Relaxed structures: ZrWN2

The amount of Ti in ZrWN2 was varied, by putting it in place of one Zr atom (6-fold site) in cells of 36 and 24 atoms. In each cell the atoms and the lattice relaxed.

ZrWN2 (P-6), relaxed in PBE (VASP):
{"group": "P-6", "cell": {"a": 5.29, "c": 5.879}, "sites": [["N", "3j", 0.016, 0.4116, 0], ["N", "3k", 0.0168, 0.3888, 0.5], ["W", "1b", 0, 0, 0.5], ["W", "2h", "1/3", "2/3", 0.2492], ["Zr", "1a", 0, 0, 0], ["Zr", "2i", "2/3", "1/3", 0.2505]]}

Ti substituting for Zr (6-fold site) in ZrWN2 (P-6), 11.1% Ti, relaxed in PBE (VASP):
{"group": "R3", "cell": {"a": 9.131, "c": 17.548}, "sites": [["N", "9b", 0.0626, 0.8598, 0.3309], ["N", "9b", 0.0634, 0.8564, 0.6665], ["N", "9b", 0.0646, 0.8579, 0.0003], ["N", "9b", 0.0786, 0.8678, 0.1692], ["N", "9b", 0.0792, 0.8648, 0.4996], ["N", "9b", 0.0795, 0.8643, 0.8334], ["Ti", "3a", 0, 0, 0.2503], ["W", "9b", 0.0001, 0.6659, 0.7498], ["W", "9b", 0.0003, 0.3326, 0.167], ["W", "9b", 0.0003, 0.6689, 0.2502], ["Zr", "3a", 0, 0, 0.0856], ["Zr", "3a", 0, 0, 0.415], ["Zr", "3a", 0, 0, 0.5828], ["Zr", "3a", 0, 0, 0.7501], ["Zr", "3a", 0, 0, 0.9169], ["Zr", "9b", 0.0004, 0.3324, 0.3329]]}

Ti substituting for Zr (6-fold site) in ZrWN2 (P-6), 11.1% Ti, relaxed in r2SCAN (VASP):
{"group": "R3", "cell": {"a": 9.092, "c": 17.469}, "sites": [["N", "9b", 0.0625, 0.8596, 0.3309], ["N", "9b", 0.0633, 0.8563, 0.6665], ["N", "9b", 0.0645, 0.8577, 0.0003], ["N", "9b", 0.0787, 0.868, 0.1692], ["N", "9b", 0.0793, 0.8651, 0.4997], ["N", "9b", 0.0797, 0.8646, 0.8334], ["Ti", "3a", 0, 0, 0.2502], ["W", "9b", 0.0002, 0.666, 0.7501], ["W", "9b", 0.0003, 0.3326, 0.167], ["W", "9b", 0.0004, 0.6689, 0.2499], ["Zr", "3a", 0, 0, 0.0857], ["Zr", "3a", 0, 0, 0.415], ["Zr", "3a", 0, 0, 0.5827], ["Zr", "3a", 0, 0, 0.7502], ["Zr", "3a", 0, 0, 0.9169], ["Zr", "9b", 0.0004, 0.3323, 0.3329]]}

Ti substituting for Zr (6-fold site) in ZrWN2 (P-6), 16.7% Ti, relaxed in PBE (VASP):
24
Lattice="5.2621 0 0 -2.6311 4.5571 0 0 0 11.6691" pbc="T T T"
Zr 0 0 0.033
N -1.027 1.874 0.054
N 1.522 2.731 0.054
N -0.495 4.51 0.054
Ti 2.631 1.519 1.455
W 0 3.038 1.456
W 0 0 2.891
N -0.965 1.767 2.866
N 1.583 2.838 2.866
N -0.619 4.509 2.866
Zr 2.631 1.519 4.33
W 0 3.038 4.35
Zr 0 0 5.822
N -1.004 1.88 5.819
N 1.505 2.748 5.819
N -0.502 4.486 5.819
Zr 2.631 1.519 7.295
W 0 3.038 7.288
W 0 0 8.765
N -0.939 1.775 8.766
N 1.564 2.857 8.766
N -0.625 4.483 8.766
Zr 2.631 1.519 10.246
W 0 3.038 10.244

Ti substituting for Zr (6-fold site) in ZrWN2 (P-6), 16.7% Ti, relaxed in r2SCAN (VASP):
24
Lattice="5.2389 0 0 -2.6195 4.5371 0 0 0 11.6169" pbc="T T T"
Zr 0 0 0.035
N -1.022 1.867 0.055
N 1.514 2.719 0.055
N -0.492 4.489 0.055
Ti 2.619 1.512 1.45
W 0 3.025 1.452
W 0 0 2.877
N -0.961 1.758 2.852
N 1.578 2.826 2.852
N -0.617 4.49 2.852
Zr 2.619 1.512 4.309
W 0 3.025 4.326
Zr 0 0 5.796
N -0.999 1.872 5.793
N 1.497 2.736 5.793
N -0.499 4.466 5.793
Zr 2.619 1.512 7.263
W 0 3.025 7.259
W 0 0 8.726
N -0.935 1.765 8.727
N 1.559 2.845 8.727
N -0.623 4.465 8.727
Zr 2.619 1.512 10.201
W 0 3.025 10.196
